Relaxed structures: IrCo2

A uniaxial stress strained IrCo2 along [0001]. Positive strain is tensile. Indices refer to the conventional cell of the ordered crystal (P-3m1). On the cubic axes of the simpler crystal in which Co and Ir aren't told apart, [0001] is of the type <111>. The atoms and the rest of the lattice relaxed, so that the only stress is the imposed one.

IrCo2 (P-3m1), spin-polarized, not the ground state, relaxed in LDA (SIESTA):
{"group": "P-3m1", "cell": {"a": 2.573, "c": 6.043}, "sites": [["Co", "2d", "1/3", "2/3", 0.6544], ["Ir", "1a", 0, 0, 0]]}

IrCo2 (P-3m1), -2.4% uniaxial strain along [0001], spin-polarized, not the ground state, relaxed in PBEsol (VASP):
{"group": "P-3m1", "cell": {"a": 2.609, "c": 5.986}, "sites": [["Co", "2d", "1/3", "2/3", 0.6538], ["Ir", "1a", 0, 0, 0]]}

IrCo2 (P-3m1), -2.4% uniaxial strain along [0001], spin-polarized, not the ground state, relaxed in LDA (SIESTA):
{"group": "P-3m1", "cell": {"a": 2.587, "c": 5.898}, "sites": [["Co", "2d", "1/3", "2/3", 0.6542], ["Ir", "1a", 0, 0, 0]]}

IrCo2 (P-3m1), -1.2% uniaxial strain along [0001], spin-polarized, not the ground state, relaxed in PBEsol (VASP):
{"group": "P-3m1", "cell": {"a": 2.602, "c": 6.06}, "sites": [["Co", "2d", "1/3", "2/3", 0.654], ["Ir", "1a", 0, 0, 0]]}

IrCo2 (P-3m1), -1.2% uniaxial strain along [0001], spin-polarized, not the ground state, relaxed in LDA (SIESTA):
{"group": "P-3m1", "cell": {"a": 2.58, "c": 5.97}, "sites": [["Co", "2d", "1/3", "2/3", 0.6544], ["Ir", "1a", 0, 0, 0]]}

IrCo2 (P-3m1), +1.2% uniaxial strain along [0001], spin-polarized, not the ground state, relaxed in PBEsol (VASP):
{"group": "P-3m1", "cell": {"a": 2.59, "c": 6.207}, "sites": [["Co", "2d", "1/3", "2/3", 0.6544], ["Ir", "1a", 0, 0, 0]]}

IrCo2 (P-3m1), +1.2% uniaxial strain along [0001], spin-polarized, not the ground state, relaxed in LDA (SIESTA):
{"group": "P-3m1", "cell": {"a": 2.568, "c": 6.115}, "sites": [["Co", "2d", "1/3", "2/3", 0.6546], ["Ir", "1a", 0, 0, 0]]}

IrCo2 (P-3m1), +2.4% uniaxial strain along [0001], spin-polarized, not the ground state, relaxed in PBEsol (VASP):
{"group": "P-3m1", "cell": {"a": 2.585, "c": 6.281}, "sites": [["Co", "2d", "1/3", "2/3", 0.6545], ["Ir", "1a", 0, 0, 0]]}

IrCo2 (P-3m1), +2.4% uniaxial strain along [0001], spin-polarized, not the ground state, relaxed in LDA (SIESTA):
{"group": "P-3m1", "cell": {"a": 2.563, "c": 6.188}, "sites": [["Co", "2d", "1/3", "2/3", 0.6547], ["Ir", "1a", 0, 0, 0]]}

IrCo2 (P-3m1), +2.4% uniaxial strain along [0001], other dimensions held, spin-polarized, not the ground state, relaxed in PBEsol (VASP):
{"group": "P-3m1", "cell": {"a": 2.596, "c": 6.281}, "sites": [["Co", "2d", "1/3", "2/3", 0.6546], ["Ir", "1a", 0, 0, 0]]}

IrCo2 (P-3m1), +2.4% uniaxial strain along [0001], other dimensions held, spin-polarized, not the ground state, relaxed in LDA (SIESTA):
{"group": "P-3m1", "cell": {"a": 2.573, "c": 6.188}, "sites": [["Co", "2d", "1/3", "2/3", 0.6546], ["Ir", "1a", 0, 0, 0]]}
